Relaxed structures: V3MoO6

In V3MoO6, a fraction x of the V atoms was replaced by Ta. Every composition used one cell of 10 atoms with 3 of these sites, and the atoms and the lattice relaxed.

TaV2MoO6 (R3), spin-polarized, relaxed in r2SCAN (VASP) (doubtful: the run may have ended in a false, metastable or unconverged electronic or spin state):
{"group": "R3", "cell": {"a": 4.879, "c": 15.385}, "sites": [["Mo", "3a", 0, 0, 0.8385], ["O", "9b", 0.0025, 0.6683, 0.414], ["O", "9b", 0.0033, 0.3209, 0.2527], ["Ta", "3a", 0, 0, 0.3402], ["V", "3a", 0, 0, 0.161], ["V", "3a", 0, 0, 0.6603]]}

TaV2MoO6 (R3), spin-polarized, relaxed in PBEsol (Quantum ESPRESSO) (doubtful):
{"group": "R3", "cell": {"a": 4.862, "c": 15.199}, "sites": [["Mo", "3a", 0, 0, 0.8377], ["O", "9b", 0.0034, 0.3253, 0.252], ["O", "9b", 0.0035, 0.6669, 0.4148], ["Ta", "3a", 0, 0, 0.3396], ["V", "3a", 0, 0, 0.1607], ["V", "3a", 0, 0, 0.6617]]}

Ta2VMoO6 (R3), spin-polarized, unstable to distortion according to a learned potential, relaxed in PBEsol (Quantum ESPRESSO):
{"group": "R3", "cell": {"a": 4.834, "c": 15.897}, "sites": [["Mo", "3a", 0, 0, 0.8374], ["O", "9b", 0.0016, 0.6677, 0.4125], ["O", "9b", 0.006, 0.3266, 0.254], ["Ta", "3a", 0, 0, 0.1618], ["Ta", "3a", 0, 0, 0.663], ["V", "3a", 0, 0, 0.3384]]}

Ta3MoO6 (R3), unstable to distortion according to a learned potential, relaxed in r2SCAN (VASP):
{"group": "R3", "cell": {"a": 4.85, "c": 16.669}, "sites": [["Mo", "3a", 0, 0, 0.1638], ["O", "9b", 0.0058, 0.6711, 0.9185], ["O", "9b", 0.0099, 0.3424, 0.4147], ["Ta", "3a", 0, 0, 0.337], ["Ta", "3a", 0, 0, 0.6621], ["Ta", "3a", 0, 0, 0.8373]]}
